Relaxed structures: InAl3N4

In InAl3N4, one In atom in 4 was replaced by Ti or Hg. All runs used one cell of 32 atoms, in which the atoms and the lattice relaxed.

Ti substituting for In in InAl3N4 (P3m1), 1 in 4, spin-polarized, relaxed in PBEsol (GPAW):
{"group": "P3m1", "cell": {"a": 6.377, "c": 10.471}, "sites": [["Al", "1a", 0, 0, 0.0098], ["Al", "1a", 0, 0, 0.4822], ["Al", "1c", "2/3", "1/3", 0.251], ["Al", "3d", 0.1667, 0.3334, 0.2492], ["Al", "3d", 0.5011, 0.0022, 0.487], ["Al", "3d", 0.5013, 0.0025, 0.0151], ["In", "3d", 0.1702, 0.3404, 0.7433], ["N", "1a", 0, 0, 0.3009], ["N", "1a", 0, 0, 0.8298], ["N", "1c", "2/3", "1/3", 0.0713], ["N", "1c", "2/3", "1/3", 0.5532], ["N", "3d", 0.1656, 0.3312, 0.5355], ["N", "3d", 0.167, 0.334, 0.0664], ["N", "3d", 0.5004, 0.0007, 0.3047], ["N", "3d", 0.5137, 0.0274, 0.8339], ["Ti", "1c", "2/3", "1/3", 0.7569]]}
